Relaxed structures: BaTe

Films of BaTe with (110) faces were cut to different thicknesses. Each has the bulk's composition, and bare surfaces. The in-plane lattice was held at the bulk's, and all atoms relaxed.

The (110) surface of BaTe (Fm-3m), 14.8 Å film, relaxed in PBEsol (GPAW):
12
Lattice="4.9169 0 0 0 6.9535 0 0 0 25.2927" pbc="T T F"
Te 2.458 0 6.512
Ba 2.458 3.477 6.669
Ba 0 0 8.858
Te 0 3.477 8.938
Te 2.458 0 11.419
Ba 2.458 3.477 11.471
Ba 0 0 13.822
Te 0 3.477 13.874
Te 2.458 0 16.355
Ba 2.458 3.477 16.435
Ba 0 0 18.624
Te 0 3.477 18.781
